Relaxed structures: Sr2AuIn6

In Sr2AuIn6, one In atom in 36 was replaced by Ag or Sn. All runs used one cell of 54 atoms, in which the atoms and the lattice relaxed.

Sr2AuIn6 (P-3m1), relaxed in r2SCAN (doubtful: the k-mesh, or the interpolation on it, may be too coarse):
{"group": "P-3m1", "cell": {"a": 6.678, "c": 6.311}, "sites": [["Au", "1a", 0, 0, 0], ["In", "6i", 0.1738, 0.3475, 0.3195], ["Sr", "2d", "1/3", "2/3", 0.8442]]}

Sr2AuIn6 (P-3m1), relaxed in PBEsol (doubtful: the k-mesh, or the interpolation on it, may be too coarse):
{"group": "P-3m1", "cell": {"a": 6.613, "c": 6.233}, "sites": [["Au", "1a", 0, 0, 0], ["In", "6i", 0.1743, 0.3487, 0.3185], ["Sr", "2d", "1/3", "2/3", 0.8417]]}

Sr2AuIn6 (P-3m1), relaxed in r2SCAN+rVV10 (doubtful: the k-mesh, or the interpolation on it, may be too coarse):
{"group": "P-3m1", "cell": {"a": 6.629, "c": 6.274}, "sites": [["Au", "1a", 0, 0, 0], ["In", "6i", 0.1741, 0.3481, 0.3195], ["Sr", "2d", "1/3", "2/3", 0.844]]}

Sr2AuIn6 (P-3m1), relaxed in HSE12s (doubtful: the k-mesh, or the interpolation on it, may be too coarse):
{"group": "P-3m1", "cell": {"a": 6.69, "c": 6.364}, "sites": [["Au", "1a", 0, 0, 0], ["In", "6i", 0.1733, 0.3466, 0.3202], ["Sr", "2d", "1/3", "2/3", 0.8462]]}

Sr2AuIn6 (P-3m1), relaxed in HSE06 (doubtful: the k-mesh, or the interpolation on it, may be too coarse):
{"group": "P-3m1", "cell": {"a": 6.689, "c": 6.353}, "sites": [["Au", "1a", 0, 0, 0], ["In", "6i", 0.1734, 0.3469, 0.32], ["Sr", "2d", "1/3", "2/3", 0.8456]]}

Ag substituting for In in Sr2AuIn6 (P-3m1), 1 in 36, relaxed in r2SCAN (doubtful: the k-mesh, or the interpolation on it, may be too coarse):
54
Lattice="0.0194 11.491 -0.0056 -9.9806 -5.7623 0.0111 -0.0105 -0.0061 12.6789" pbc="T T T"
Au -0.132 -0.076 0.016
Au -6.617 0.099 0.015
Au -3.203 5.711 0.01
Sr 0.011 7.68 0.945
Sr -6.635 -3.831 1.014
Sr -3.304 1.898 0.95
In -8.411 -0.97 1.988
In -4.913 -0.946 2.042
In -5.026 4.692 1.982
In -3.256 7.709 2.037
In -9.968 -3.826 2.075
In -1.789 -1.033 2.092
In -6.667 2.028 2.096
In -1.558 4.703 2.091
In -8.278 4.772 2.07
Ag -8.1 -4.677 4.117
In -6.701 -2.074 4.161
In -5.127 6.725 4.155
In -1.678 0.939 4.395
In -8.367 0.978 4.383
In -4.949 1.009 4.397
In -3.317 3.757 4.377
In -1.581 6.701 4.391
In -0.007 9.568 4.389
Sr -9.912 -2.02 5.381
Sr -3.413 -1.97 5.365
Sr -6.686 3.916 5.376
Au -9.676 -5.586 6.319
Au -6.651 -0.308 6.329
Au -3.573 5.885 6.323
Sr -6.677 -3.855 7.276
Sr -9.971 1.888 7.348
Sr -3.331 1.912 7.343
In -1.658 -0.957 8.242
In -6.649 1.889 8.266
In -1.67 4.788 8.261
In -9.969 -3.739 8.421
In -8.417 -1.048 8.416
In -4.903 -1.045 8.415
In -8.203 4.727 8.416
In -5.097 4.726 8.41
In -3.337 7.768 8.409
In -8.378 0.981 10.622
In -4.913 0.989 10.615
In -1.746 0.981 10.606
In -3.321 3.745 10.616
In -1.58 6.742 10.609
In -0.003 9.489 10.6
In -6.663 -1.999 10.723
In -5.044 6.72 10.718
In -8.287 -4.784 10.752
Sr -3.32 -1.917 11.719
Sr -6.661 3.781 11.706
Sr -0.037 3.832 11.701

Ag substituting for In in Sr2AuIn6 (P-3m1), 1 in 36, relaxed in PBEsol (doubtful: the k-mesh, or the interpolation on it, may be too coarse):
54
Lattice="0.0204 11.3771 -0.0078 -9.8834 -5.7062 0.0157 -0.0149 -0.0086 12.5256" pbc="T T T"
Au -0.152 -0.088 0.021
Au -6.538 0.136 0.015
Au -3.131 5.647 0.007
Sr -3.266 1.873 0.947
Sr 0.01 7.612 0.939
Sr -6.569 -3.793 1.019
In -8.326 -0.946 1.942
In -4.962 4.64 1.934
In -4.863 -0.934 2.012
In -8.193 4.724 2.043
In -3.22 7.633 2.004
In -9.869 -3.786 2.051
In -1.782 -1.029 2.085
In -6.599 2.026 2.086
In -1.524 4.649 2.078
Ag -8.019 -4.63 4.06
In -6.645 -2.066 4.096
In -5.091 6.655 4.088
In -8.295 0.971 4.348
In -3.286 3.708 4.34
In -1.677 0.93 4.368
In -4.905 1 4.371
In -1.566 6.629 4.363
In -0.013 9.46 4.36
Sr -9.805 -2.014 5.308
Sr -3.4 -1.963 5.282
Sr -6.626 3.892 5.3
Au -9.545 -5.511 6.24
Au -3.574 5.83 6.246
Au -6.601 -0.339 6.253
Sr -6.62 -3.822 7.194
Sr -9.876 1.862 7.285
Sr -3.305 1.893 7.277
In -1.633 -0.943 8.089
In -6.59 1.863 8.135
In -1.661 4.738 8.128
In -9.882 -3.697 8.33
In -8.349 -1.048 8.323
In -4.848 -1.041 8.313
In -8.122 4.668 8.322
In -5.062 4.671 8.315
In -3.305 7.699 8.305
In -8.301 0.975 10.496
In -4.861 0.988 10.478
In -1.741 0.962 10.474
In -3.286 3.7 10.488
In -1.554 6.673 10.47
In -0.017 9.388 10.466
In -6.601 -1.982 10.619
In -4.996 6.652 10.611
In -8.205 -4.737 10.652
Sr -0.046 3.793 11.548
Sr -3.287 -1.898 11.571
Sr -6.602 3.735 11.555

Ag substituting for In in Sr2AuIn6 (P-3m1), 1 in 36, relaxed in r2SCAN+rVV10 (doubtful: the k-mesh, or the interpolation on it, may be too coarse):
54
Lattice="0.0153 11.4038 -0.0044 -9.8989 -5.7152 0.0087 -0.0082 -0.0047 12.6095" pbc="T T T"
Au -0.102 -0.059 0.016
Au -6.575 0.08 0.014
Au -3.203 5.67 0.01
Sr -3.281 1.886 0.949
Sr 0.008 7.619 0.945
Sr -6.585 -3.802 1.002
In -8.349 -0.967 1.983
In -4.871 -0.948 2.029
In -4.997 4.657 1.979
In -3.241 7.66 2.025
In -9.884 -3.783 2.066
In -1.769 -1.021 2.069
In -6.614 2.011 2.076
In -8.203 4.735 2.062
In -1.55 4.67 2.072
Ag -8.043 -4.644 4.108
In -6.646 -2.06 4.147
In -5.092 6.678 4.142
In -1.671 0.937 4.361
In -8.3 0.976 4.355
In -4.898 1.006 4.361
In -3.29 3.727 4.351
In -1.563 6.659 4.357
In -0.009 9.488 4.356
Sr -9.836 -1.995 5.35
Sr -3.38 -1.951 5.337
Sr -6.63 3.883 5.345
Au -9.625 -5.557 6.286
Au -6.586 -0.282 6.292
Au -3.522 5.841 6.287
Sr -6.62 -3.822 7.242
Sr -9.892 1.881 7.3
Sr -3.301 1.896 7.296
In -1.651 -0.953 8.21
In -6.594 1.889 8.226
In -1.646 4.748 8.222
In -9.891 -3.703 8.37
In -8.349 -1.029 8.361
In -4.854 -1.029 8.369
In -8.137 4.69 8.366
In -5.051 4.688 8.357
In -3.302 7.715 8.365
In -8.316 0.98 10.566
In -4.874 0.987 10.564
In -1.732 0.977 10.555
In -3.294 3.712 10.561
In -5.01 6.673 10.647
In -1.567 6.689 10.559
In -0.005 9.415 10.551
In -8.207 -4.739 10.675
In -6.61 -1.987 10.652
Sr -6.607 3.761 11.644
Sr -0.031 3.801 11.639
Sr -3.295 -1.902 11.653

Ag substituting for In in Sr2AuIn6 (P-3m1), 1 in 36, relaxed in HSE12s (doubtful: the k-mesh, or the interpolation on it, may be too coarse):
54
Lattice="0.0177 11.5089 -0.0037 -9.9937 -5.7698 0.0073 -0.0068 -0.0039 12.7997" pbc="T T T"
Au -0.163 -0.094 0.01
Au -6.637 0.113 0.013
Au -3.203 5.704 0.009
Sr -9.981 1.917 0.939
Sr -3.312 1.907 0.935
Sr -6.642 -3.835 1.011
In -8.419 -0.971 2.011
In -5.033 4.703 2.008
In -9.987 -3.834 2.074
In -1.796 -1.037 2.12
In -4.925 -0.938 2.054
In -6.675 2.028 2.123
In -1.564 4.714 2.119
In -8.296 4.777 2.07
In -3.257 7.712 2.051
Ag -8.141 -4.7 4.163
In -6.698 -2.068 4.195
In -5.122 6.742 4.191
In -1.671 0.945 4.422
In -8.37 0.982 4.424
In -4.954 1.008 4.436
In -3.317 3.77 4.42
In -1.586 6.714 4.433
In 0.001 9.589 4.419
Sr -9.924 -2.01 5.447
Sr -3.406 -1.967 5.435
Sr -6.684 3.92 5.443
Au -9.738 -5.622 6.393
Au -6.655 -0.319 6.389
Au -3.587 5.905 6.385
Sr -6.671 -3.851 7.338
Sr -9.978 1.903 7.403
Sr -3.324 1.916 7.399
In -1.669 -0.964 8.349
In -6.65 1.892 8.339
In -1.669 4.804 8.335
In -9.966 -3.751 8.501
In -8.421 -1.047 8.496
In -4.91 -1.038 8.501
In -5.099 4.739 8.493
In -8.214 4.754 8.497
In -3.336 7.776 8.497
In -8.38 0.987 10.706
In -4.924 0.992 10.71
In -1.742 0.992 10.698
In -3.318 3.758 10.702
In -1.585 6.749 10.707
In 0.006 9.505 10.695
In -6.667 -1.992 10.827
In -5.041 6.732 10.823
In -8.301 -4.793 10.863
Sr -3.314 -1.914 11.84
Sr -6.661 3.792 11.83
Sr -0.029 3.845 11.826

Ag substituting for In in Sr2AuIn6 (P-3m1), 1 in 36, relaxed in HSE06 (doubtful: the k-mesh, or the interpolation on it, may be too coarse):
54
Lattice="0.0208 11.5073 -0.0055 -9.9968 -5.7717 0.0109 -0.0103 -0.0059 12.7735" pbc="T T T"
Au -0.19 -0.109 0.012
Au -6.63 0.14 0.014
Au -3.173 5.696 0.009
Sr -3.309 1.903 0.934
Sr 0.014 7.69 0.928
Sr -6.642 -3.835 1.021
In -8.42 -0.962 1.998
In -5.022 4.697 1.992
In -3.248 7.704 2.046
In -9.992 -3.842 2.071
In -1.807 -1.043 2.128
In -4.928 -0.929 2.051
In -6.677 2.037 2.131
In -1.554 4.707 2.125
In -8.302 4.775 2.066
Ag -8.133 -4.696 4.14
In -6.706 -2.075 4.171
In -5.129 6.737 4.165
In -1.674 0.941 4.428
In -8.372 0.978 4.427
In -4.963 1.009 4.445
In -3.318 3.768 4.421
In -1.587 6.705 4.439
In -0.002 9.587 4.422
Sr -9.918 -2.023 5.434
Sr -3.421 -1.975 5.417
Sr -6.69 3.93 5.429
Au -9.702 -5.602 6.376
Au -6.663 -0.356 6.377
Au -3.619 5.915 6.372
Sr -6.679 -3.856 7.319
Sr -9.981 1.896 7.4
Sr -3.328 1.916 7.395
In -1.66 -0.959 8.305
In -6.654 1.88 8.305
In -1.678 4.805 8.299
In -9.97 -3.751 8.493
In -8.428 -1.055 8.488
In -4.911 -1.047 8.488
In -8.213 4.748 8.487
In -5.107 4.736 8.483
In -3.341 7.777 8.482
In -8.383 0.985 10.682
In -4.924 0.992 10.68
In -1.748 0.987 10.669
In -3.318 3.755 10.676
In -1.582 6.747 10.674
In 0.002 9.5 10.664
In -6.671 -1.994 10.824
In -5.041 6.727 10.818
In -8.311 -4.798 10.864
Sr -3.315 -1.914 11.816
Sr -6.665 3.78 11.803
Sr -0.038 3.845 11.797

Sn substituting for In in Sr2AuIn6 (P-3m1), 1 in 36, relaxed in r2SCAN (doubtful: the k-mesh, or the interpolation on it, may be too coarse):
54
Lattice="0.0284 11.5668 -0.0157 -10.0597 -5.8079 0.0314 -0.03 -0.0173 12.6083" pbc="T T T"
Au -9.837 -5.679 0.034
Sr -6.716 -3.877 0.987
Sr -10.001 1.893 1.022
Sr -3.333 1.959 1.006
In -1.696 -0.979 1.883
In -3.33 7.787 1.936
In -4.952 -1.018 1.952
In -6.689 1.965 2.033
In -1.615 4.791 2.017
In -10.03 -3.781 2.11
In -8.453 -1.043 2.083
In -8.261 4.771 2.094
In -5.101 4.767 2.067
In -1.814 0.985 4.231
In -1.597 6.805 4.242
In -0.025 9.503 4.215
In -6.666 -2.041 4.292
In -4.936 0.973 4.258
In -3.351 3.807 4.343
In -5.073 6.814 4.276
In -8.409 0.954 4.359
Sn -8.388 -4.843 4.476
Sr -6.702 3.829 5.301
Sr -0.007 3.848 5.285
Sr -3.361 -1.941 5.394
Au -0.301 -0.174 6.302
Au -6.581 -0.049 6.319
Au -3.304 5.892 6.304
Sr -6.691 -3.863 7.312
Sr -3.363 1.868 7.289
Sr -0.035 7.72 7.273
In -0.039 1.962 8.245
In -8.46 -1.009 8.277
In -6.72 1.997 8.311
In -8.352 4.744 8.261
In -5.075 4.745 8.262
In -1.602 4.749 8.295
In -4.966 -1.017 8.406
In -3.336 7.774 8.391
In -1.81 -1.045 8.468
In -8.29 -4.786 10.506
In -6.759 -2.03 10.596
In -8.499 1.002 10.571
In -3.353 3.706 10.555
In -5.109 6.728 10.58
In -1.619 6.722 10.649
In -5.02 0.996 10.665
In -1.719 1.009 10.664
In -10.017 3.766 10.68
Sr -3.393 -1.959 11.581
Sr -10.053 -1.973 11.682
Sr -6.706 3.847 11.666
Au -6.855 -0.046 12.619
Au -3.439 5.653 12.603

Sn substituting for In in Sr2AuIn6 (P-3m1), 1 in 36, relaxed in PBEsol (doubtful: the k-mesh, or the interpolation on it, may be too coarse):
54
Lattice="0.0119 11.4585 -0.0082 -9.9413 -5.7396 0.0164 -0.0159 -0.0092 12.4532" pbc="T T T"
Au -9.834 -5.678 0.023
Sr -6.631 -3.828 0.989
Sr -9.911 1.898 1.003
Sr -3.3 1.926 0.995
In -1.707 -0.985 1.923
In -9.926 -3.727 2.034
In -8.352 -1.011 2.013
In -4.883 -1.003 1.959
In -6.614 1.974 1.992
In -8.179 4.726 2.025
In -5.04 4.731 2.004
In -1.585 4.743 1.984
In -3.298 7.731 1.951
In -6.606 -2.01 4.245
In -4.894 0.985 4.233
In -1.779 0.995 4.206
In -5.032 6.743 4.237
In -1.582 6.728 4.225
In -0.016 9.42 4.198
In -8.346 0.974 4.269
In -3.317 3.744 4.261
Sn -8.254 -4.766 4.356
Sr -6.629 3.811 5.231
Sr -0.002 3.812 5.223
Sr -3.313 -1.913 5.277
Au -0.186 -0.107 6.226
Au -6.59 -0.017 6.235
Au -3.297 5.76 6.227
Sr -6.623 -3.824 7.217
Sr -3.317 1.884 7.216
Sr -0.016 7.644 7.208
In -8.37 -1.007 8.196
In -4.908 -1.004 8.247
In -6.635 1.994 8.21
In -0.02 1.967 8.172
In -8.236 4.718 8.18
In -5.045 4.714 8.187
In -1.578 4.715 8.202
In -3.312 7.71 8.239
In -1.78 -1.028 8.301
In -8.199 -4.734 10.423
In -6.648 -2.009 10.469
In -8.375 0.995 10.462
In -4.914 0.997 10.499
In -1.721 1.004 10.507
In -9.921 3.727 10.515
In -3.314 3.708 10.453
In -5.052 6.706 10.461
In -1.582 6.704 10.491
Sr -3.331 -1.923 11.443
Sr -9.936 -1.928 11.497
Sr -6.626 3.818 11.489
Au -3.347 5.685 12.448
Au -6.679 -0.022 12.456

Sn substituting for In in Sr2AuIn6 (P-3m1), 1 in 36, relaxed in r2SCAN+rVV10 (doubtful: the k-mesh, or the interpolation on it, may be too coarse):
54
Lattice="0.0269 11.4818 -0.0142 -9.9839 -5.7642 0.0284 -0.0271 -0.0156 12.5349" pbc="T T T"
Au -9.79 -5.652 0.033
Sr -6.664 -3.847 0.982
Sr -9.931 1.882 1.012
Sr -3.308 1.94 0.997
In -4.91 -1.012 1.948
In -1.692 -0.977 1.888
In -3.304 7.736 1.934
In -6.639 1.958 2.02
In -5.063 4.732 2.047
In -1.597 4.753 2.006
In -9.958 -3.749 2.089
In -8.39 -1.033 2.061
In -8.199 4.733 2.075
In -4.901 0.969 4.239
In -1.799 0.981 4.212
In -1.584 6.753 4.225
In -0.023 9.433 4.198
In -6.619 -2.027 4.265
In -8.355 0.952 4.324
In -3.326 3.77 4.31
In -5.038 6.762 4.251
Sn -8.313 -4.8 4.435
Sr -6.652 3.803 5.272
Sr -0.006 3.82 5.258
Sr -3.335 -1.926 5.354
Au -0.271 -0.156 6.266
Au -6.552 -0.044 6.282
Au -3.288 5.83 6.268
Sr -3.335 1.862 7.247
Sr -0.028 7.663 7.233
Sr -6.642 -3.835 7.264
In -8.4 -1.008 8.235
In -0.034 1.956 8.205
In -8.28 4.71 8.219
In -5.046 4.711 8.221
In -1.586 4.716 8.249
In -4.927 -1.011 8.347
In -6.666 1.986 8.263
In -3.313 7.72 8.333
In -1.796 -1.037 8.406
In -8.227 -4.75 10.454
In -6.702 -2.018 10.535
In -8.43 0.994 10.512
In -3.328 3.684 10.498
In -5.071 6.687 10.521
In -4.968 0.991 10.594
In -1.713 1.003 10.595
In -9.945 3.733 10.609
In -1.599 6.683 10.58
Sr -3.363 -1.942 11.518
Sr -9.979 -1.955 11.609
Sr -6.655 3.818 11.594
Au -6.78 -0.039 12.544
Au -3.397 5.629 12.53

Sn substituting for In in Sr2AuIn6 (P-3m1), 1 in 36, relaxed in HSE12s (doubtful: the k-mesh, or the interpolation on it, may be too coarse):
54
Lattice="0.031 11.5876 -0.0174 -10.0816 -5.8206 0.0347 -0.0329 -0.019 12.7069" pbc="T T T"
Au -9.847 -5.685 0.039
Sr -6.729 -3.885 0.986
Sr -10.021 1.896 1.021
Sr -3.337 1.961 1.004
In -1.698 -0.98 1.892
In -3.334 7.795 1.949
In -4.967 -1.017 1.967
In -1.618 4.798 2.046
In -10.045 -3.798 2.141
In -8.468 -1.038 2.103
In -6.705 1.967 2.063
In -8.281 4.787 2.123
In -5.102 4.773 2.085
In -0.031 9.527 4.242
In -6.686 -2.049 4.314
In -4.949 0.971 4.29
In -1.816 0.976 4.259
In -5.086 6.821 4.296
In -1.603 6.816 4.273
In -8.422 0.948 4.401
In -3.359 3.82 4.384
Sn -8.411 -4.856 4.51
Sr -6.721 3.836 5.35
Sr -0.007 3.849 5.332
Sr -3.377 -1.95 5.454
Au -0.3 -0.173 6.35
Au -6.582 -0.071 6.369
Au -3.321 5.923 6.352
Sr -3.372 1.867 7.335
Sr -0.038 7.734 7.318
Sr -6.708 -3.873 7.357
In -8.478 -1.014 8.344
In -0.04 1.963 8.313
In -8.37 4.751 8.33
In -5.086 4.753 8.327
In -6.737 1.988 8.372
In -1.615 4.759 8.355
In -4.982 -1.022 8.486
In -1.806 -1.043 8.537
In -3.345 7.784 8.469
In -8.311 -4.799 10.587
In -8.518 0.999 10.645
In -3.363 3.712 10.628
In -6.78 -2.027 10.684
In -5.038 0.996 10.745
In -1.717 1.008 10.746
In -5.114 6.729 10.667
In -1.625 6.727 10.727
In -10.036 3.776 10.763
Sr -3.403 -1.964 11.674
Sr -10.08 -1.98 11.792
Sr -6.724 3.849 11.774
Au -6.881 -0.032 12.72
Au -3.438 5.645 12.703

Sn substituting for In in Sr2AuIn6 (P-3m1), 1 in 36, relaxed in HSE06 (doubtful: the k-mesh, or the interpolation on it, may be too coarse):
54
Lattice="0.0318 11.5884 -0.0177 -10.0835 -5.8217 0.0354 -0.0336 -0.0194 12.6857" pbc="T T T"
Au -9.8 -5.658 0.038
Sr -6.736 -3.889 0.983
Sr -10.016 1.89 1.025
Sr -3.34 1.97 1.008
In -4.974 -1.018 1.939
In -1.69 -0.976 1.856
In -3.337 7.789 1.922
In -1.621 4.796 2.048
In -8.477 -1.043 2.115
In -6.709 1.965 2.065
In -8.279 4.789 2.133
In -5.11 4.768 2.098
In -10.044 -3.797 2.151
In -1.821 0.973 4.242
In -0.036 9.524 4.224
In -6.683 -2.054 4.302
In -4.939 0.969 4.269
In -5.088 6.827 4.285
In -1.598 6.826 4.251
In -8.411 0.941 4.417
In -3.359 3.834 4.399
Sn -8.424 -4.864 4.535
Sr -6.721 3.831 5.333
Sr -0.011 3.852 5.316
Sr -3.38 -1.951 5.453
Au -0.34 -0.196 6.339
Au -3.31 5.971 6.341
Au -6.536 -0.085 6.359
Sr -3.374 1.854 7.325
Sr -0.05 7.74 7.307
Sr -6.697 -3.867 7.35
In -8.475 -1.009 8.313
In -6.74 1.989 8.349
In -0.04 1.961 8.282
In -8.374 4.751 8.3
In -5.079 4.753 8.295
In -1.616 4.757 8.331
In -4.976 -1.023 8.495
In -1.808 -1.044 8.548
In -3.342 7.791 8.477
In -8.3 -4.792 10.545
In -8.534 1.007 10.612
In -3.363 3.695 10.595
In -6.79 -2.021 10.669
In -5.054 0.997 10.743
In -1.706 1.009 10.743
In -5.114 6.718 10.652
In -1.632 6.713 10.725
In -10.03 3.785 10.76
Sr -3.407 -1.967 11.644
Sr -10.079 -1.982 11.777
Sr -6.725 3.851 11.759
Au -6.927 -0.025 12.7
Au -3.454 5.602 12.683
